Relaxed structures: Cu2SnTe3

In Cu2SnTe3, every Sn atom was replaced by Zr, Hf or Pb. Each began in the structure of Cu2SnTe3, and the atoms and the lattice relaxed within its symmetry.

Cu2ZrTe3 (Imm2), relaxed in PBEsol:
{"group": "Imm2", "cell": {"a": 4.282, "b": 12.738, "c": 6.106}, "sites": [["Cu", "4d", 0, 0.3301, 0.0013], ["Te", "2b", 0, 0.5, 0.7682], ["Te", "4d", 0, 0.1781, 0.7256], ["Zr", "2a", 0, 0, 0.9728]]}

Cu2ZrTe3 (Imm2), relaxed in HSE06:
{"group": "Imm2", "cell": {"a": 4.406, "b": 12.843, "c": 6.215}, "sites": [["Cu", "4d", 0, 0.3276, 0.9975], ["Te", "2b", 0, 0.5, 0.2412], ["Te", "4d", 0, 0.1734, 0.2732], ["Zr", "2a", 0, 0, 0.0226]]}

Cu2HfTe3 (Imm2), relaxed in PBEsol:
{"group": "Imm2", "cell": {"a": 4.297, "b": 12.65, "c": 6.094}, "sites": [["Cu", "4d", 0, 0.329, 0.9985], ["Hf", "2a", 0, 0, 0.0239], ["Te", "2b", 0, 0.5, 0.235], ["Te", "4d", 0, 0.176, 0.2747]]}

Cu2HfTe3 (Imm2), relaxed in HSE06:
{"group": "Imm2", "cell": {"a": 4.406, "b": 12.833, "c": 6.195}, "sites": [["Cu", "4d", 0, 0.3277, 0.0029], ["Hf", "2a", 0, 0, 0.9776], ["Te", "2b", 0, 0.5, 0.7559], ["Te", "4d", 0, 0.1726, 0.7277]]}

Cu2PbTe3 (Imm2), relaxed in PBEsol:
{"group": "Imm2", "cell": {"a": 4.308, "b": 13.158, "c": 6.122}, "sites": [["Cu", "4d", 0, 0.3279, 0.9957], ["Pb", "2a", 0, 0, 0.9744], ["Te", "2b", 0, 0.5, 0.8065], ["Te", "4d", 0, 0.1885, 0.7112]]}

Cu2PbTe3 (Imm2), relaxed in HSE06:
{"group": "Imm2", "cell": {"a": 4.433, "b": 13.196, "c": 6.126}, "sites": [["Cu", "4d", 0, 0.3292, 0], ["Pb", "2a", 0, 0, 0.9722], ["Te", "2b", 0, 0.5, 0.7843], ["Te", "4d", 0, 0.182, 0.7191]]}

Cu2PbTe3 (Imm2), held on the lattice of Cu2SnTe3, relaxed in r2SCAN:
{"group": "Imm2", "cell": {"a": 4.362, "b": 12.985, "c": 6.081}, "sites": [["Cu", "4d", 0, 0.3279, 0.0008], ["Pb", "2a", 0, 0, 0.0254], ["Te", "2b", 0, 0.5, 0.1999], ["Te", "4d", 0, 0.1874, 0.2892]]}

Cu2PbTe3 (Imm2), held on the lattice of Cu2SnTe3, relaxed in PBEsol:
{"group": "Imm2", "cell": {"a": 4.325, "b": 12.881, "c": 6.023}, "sites": [["Cu", "4d", 0, 0.328, 0.0001], ["Pb", "2a", 0, 0, 0.0261], ["Te", "2b", 0, 0.5, 0.1967], ["Te", "4d", 0, 0.1889, 0.2912]]}

Cu2PbTe3 (Imm2), held on the lattice of Cu2SnTe3, relaxed in HSE06:
{"group": "Imm2", "cell": {"a": 4.375, "b": 13.021, "c": 6.109}, "sites": [["Cu", "4d", 0, 0.3294, 0.9998], ["Pb", "2a", 0, 0, 0.0282], ["Te", "2b", 0, 0.5, 0.2151], ["Te", "4d", 0, 0.1828, 0.2813]]}
